Relaxed structures: Sc2O3

A uniaxial stress strained Sc2O3 along [001]. Positive strain is tensile. The atoms and the rest of the lattice relaxed, so that the only stress is the imposed one.

Sc2O3 (C2/m), -1.5% uniaxial strain along [001], relaxed in r2SCAN:
{"group": "C2/m", "cell": {"a": 13.33, "b": 3.197, "c": 7.876, "beta": 100.39}, "sites": [["O", "2a", 0, 0, 0], ["O", "4i", 0.035, 0, 0.659], ["O", "4i", 0.1244, 0.5, 0.2816], ["O", "4i", 0.1739, 0.5, 0.9651], ["O", "4i", 0.2108, 0.5, 0.623], ["Sc", "4i", 0.0315, 0.5, 0.8157], ["Sc", "4i", 0.1367, 0, 0.4878], ["Sc", "4i", 0.1913, 0, 0.136]]}

Sc2O3 (C2/m), -1.5% uniaxial strain along [001], relaxed in PBEsol:
{"group": "C2/m", "cell": {"a": 13.235, "b": 3.184, "c": 7.841, "beta": 100.42}, "sites": [["O", "2a", 0, 0, 0], ["O", "4i", 0.0336, 0, 0.6584], ["O", "4i", 0.1252, 0.5, 0.2813], ["O", "4i", 0.174, 0.5, 0.965], ["O", "4i", 0.2101, 0.5, 0.623], ["Sc", "4i", 0.0314, 0.5, 0.8156], ["Sc", "4i", 0.1362, 0, 0.487], ["Sc", "4i", 0.1913, 0, 0.136]]}

Sc2O3 (C2/m), -1.5% uniaxial strain along [001], relaxed in r2SCAN+rVV10:
{"group": "C2/m", "cell": {"a": 13.277, "b": 3.192, "c": 7.86, "beta": 100.36}, "sites": [["O", "2a", 0, 0, 0], ["O", "4i", 0.0343, 0, 0.6586], ["O", "4i", 0.1248, 0.5, 0.2814], ["O", "4i", 0.1739, 0.5, 0.9648], ["O", "4i", 0.2104, 0.5, 0.6232], ["Sc", "4i", 0.0316, 0.5, 0.8156], ["Sc", "4i", 0.1365, 0, 0.4874], ["Sc", "4i", 0.1911, 0, 0.136]]}

Sc2O3 (C2/m), -0.75% uniaxial strain along [001], relaxed in r2SCAN:
{"group": "C2/m", "cell": {"a": 13.284, "b": 3.195, "c": 7.936, "beta": 100.5}, "sites": [["O", "2a", 0, 0, 0], ["O", "4i", 0.0339, 0, 0.6588], ["O", "4i", 0.1252, 0.5, 0.2805], ["O", "4i", 0.1738, 0.5, 0.9651], ["O", "4i", 0.21, 0.5, 0.6223], ["Sc", "4i", 0.0313, 0.5, 0.8159], ["Sc", "4i", 0.1362, 0, 0.4872], ["Sc", "4i", 0.1915, 0, 0.1363]]}

Sc2O3 (C2/m), -0.75% uniaxial strain along [001], relaxed in PBEsol:
{"group": "C2/m", "cell": {"a": 13.189, "b": 3.181, "c": 7.901, "beta": 100.52}, "sites": [["O", "2a", 0, 0, 0], ["O", "4i", 0.0327, 0, 0.6581], ["O", "4i", 0.1259, 0.5, 0.2803], ["O", "4i", 0.1739, 0.5, 0.9651], ["O", "4i", 0.2093, 0.5, 0.6222], ["Sc", "4i", 0.0312, 0.5, 0.8157], ["Sc", "4i", 0.1358, 0, 0.4864], ["Sc", "4i", 0.1915, 0, 0.1364]]}

Sc2O3 (C2/m), -0.75% uniaxial strain along [001], relaxed in r2SCAN+rVV10:
{"group": "C2/m", "cell": {"a": 13.235, "b": 3.189, "c": 7.92, "beta": 100.46}, "sites": [["O", "2a", 0, 0, 0], ["O", "4i", 0.0334, 0, 0.6584], ["O", "4i", 0.1255, 0.5, 0.2805], ["O", "4i", 0.1738, 0.5, 0.9649], ["O", "4i", 0.2097, 0.5, 0.6225], ["Sc", "4i", 0.0315, 0.5, 0.8157], ["Sc", "4i", 0.136, 0, 0.4868], ["Sc", "4i", 0.1914, 0, 0.1364]]}

Sc2O3 (C2/m), +0.75% uniaxial strain along [001], relaxed in r2SCAN:
{"group": "C2/m", "cell": {"a": 13.205, "b": 3.19, "c": 8.056, "beta": 100.71}, "sites": [["O", "2a", 0, 0, 0], ["O", "4i", 0.0322, 0, 0.6584], ["O", "4i", 0.1266, 0.5, 0.2781], ["O", "4i", 0.1736, 0.5, 0.9648], ["O", "4i", 0.2086, 0.5, 0.6205], ["Sc", "4i", 0.0309, 0.5, 0.816], ["Sc", "4i", 0.1355, 0, 0.4862], ["Sc", "4i", 0.1918, 0, 0.1366]]}

Sc2O3 (C2/m), +0.75% uniaxial strain along [001], relaxed in PBEsol:
{"group": "C2/m", "cell": {"a": 13.116, "b": 3.176, "c": 8.02, "beta": 100.72}, "sites": [["O", "2a", 0, 0, 0], ["O", "4i", 0.0313, 0, 0.6579], ["O", "4i", 0.1272, 0.5, 0.2781], ["O", "4i", 0.1737, 0.5, 0.9649], ["O", "4i", 0.2082, 0.5, 0.6206], ["Sc", "4i", 0.0309, 0.5, 0.8158], ["Sc", "4i", 0.1353, 0, 0.4854], ["Sc", "4i", 0.1918, 0, 0.1366]]}

Sc2O3 (C2/m), +0.75% uniaxial strain along [001], relaxed in r2SCAN+rVV10:
{"group": "C2/m", "cell": {"a": 13.16, "b": 3.183, "c": 8.039, "beta": 100.66}, "sites": [["O", "2a", 0, 0, 0], ["O", "4i", 0.0319, 0, 0.6581], ["O", "4i", 0.1267, 0.5, 0.2782], ["O", "4i", 0.1736, 0.5, 0.9647], ["O", "4i", 0.2085, 0.5, 0.6208], ["Sc", "4i", 0.0311, 0.5, 0.8159], ["Sc", "4i", 0.1354, 0, 0.4858], ["Sc", "4i", 0.1917, 0, 0.1366]]}

Sc2O3 (C2/m), +1.5% uniaxial strain along [001], relaxed in r2SCAN:
{"group": "C2/m", "cell": {"a": 13.168, "b": 3.188, "c": 8.116, "beta": 100.82}, "sites": [["O", "2a", 0, 0, 0], ["O", "4i", 0.0314, 0, 0.6583], ["O", "4i", 0.1273, 0.5, 0.2766], ["O", "4i", 0.1735, 0.5, 0.9645], ["O", "4i", 0.208, 0.5, 0.6194], ["Sc", "4i", 0.0307, 0.5, 0.816], ["Sc", "4i", 0.1354, 0, 0.4857], ["Sc", "4i", 0.1918, 0, 0.1364]]}

Sc2O3 (C2/m), +1.5% uniaxial strain along [001], relaxed in PBEsol:
{"group": "C2/m", "cell": {"a": 13.081, "b": 3.174, "c": 8.08, "beta": 100.82}, "sites": [["O", "2a", 0, 0, 0], ["O", "4i", 0.0307, 0, 0.6578], ["O", "4i", 0.1278, 0.5, 0.2768], ["O", "4i", 0.1736, 0.5, 0.9647], ["O", "4i", 0.2078, 0.5, 0.6195], ["Sc", "4i", 0.0307, 0.5, 0.8158], ["Sc", "4i", 0.1352, 0, 0.485], ["Sc", "4i", 0.1917, 0, 0.1364]]}

Sc2O3 (C2/m), +1.5% uniaxial strain along [001], relaxed in r2SCAN+rVV10:
{"group": "C2/m", "cell": {"a": 13.125, "b": 3.181, "c": 8.099, "beta": 100.77}, "sites": [["O", "2a", 0, 0, 0], ["O", "4i", 0.0313, 0, 0.658], ["O", "4i", 0.1274, 0.5, 0.2769], ["O", "4i", 0.1735, 0.5, 0.9645], ["O", "4i", 0.208, 0.5, 0.6198], ["Sc", "4i", 0.031, 0.5, 0.8159], ["Sc", "4i", 0.1353, 0, 0.4854], ["Sc", "4i", 0.1917, 0, 0.1366]]}

Sc2O3 (C2/m), +1.5% uniaxial strain along [001], other dimensions held, relaxed in r2SCAN:
{"group": "C2/m", "cell": {"a": 13.25, "b": 3.192, "c": 8.116, "beta": 100.76}, "sites": [["O", "2a", 0, 0, 0], ["O", "4i", 0.0319, 0, 0.6586], ["O", "4i", 0.1268, 0.5, 0.277], ["O", "4i", 0.1735, 0.5, 0.9646], ["O", "4i", 0.2084, 0.5, 0.6195], ["Sc", "4i", 0.0306, 0.5, 0.8162], ["Sc", "4i", 0.1355, 0, 0.4862], ["Sc", "4i", 0.1921, 0, 0.1366]]}

Sc2O3 (C2/m), +1.5% uniaxial strain along [001], other dimensions held, relaxed in PBEsol:
{"group": "C2/m", "cell": {"a": 13.159, "b": 3.179, "c": 8.08, "beta": 100.77}, "sites": [["O", "2a", 0, 0, 0], ["O", "4i", 0.0311, 0, 0.6581], ["O", "4i", 0.1274, 0.5, 0.277], ["O", "4i", 0.1736, 0.5, 0.9647], ["O", "4i", 0.2081, 0.5, 0.6196], ["Sc", "4i", 0.0305, 0.5, 0.816], ["Sc", "4i", 0.1353, 0, 0.4854], ["Sc", "4i", 0.192, 0, 0.1365]]}

Sc2O3 (C2/m), +1.5% uniaxial strain along [001], other dimensions held, relaxed in r2SCAN+rVV10:
{"group": "C2/m", "cell": {"a": 13.203, "b": 3.186, "c": 8.099, "beta": 100.72}, "sites": [["O", "2a", 0, 0, 0], ["O", "4i", 0.0317, 0, 0.6582], ["O", "4i", 0.1269, 0.5, 0.2772], ["O", "4i", 0.1735, 0.5, 0.9645], ["O", "4i", 0.2083, 0.5, 0.6199], ["Sc", "4i", 0.0308, 0.5, 0.8161], ["Sc", "4i", 0.1354, 0, 0.4858], ["Sc", "4i", 0.1919, 0, 0.1367]]}
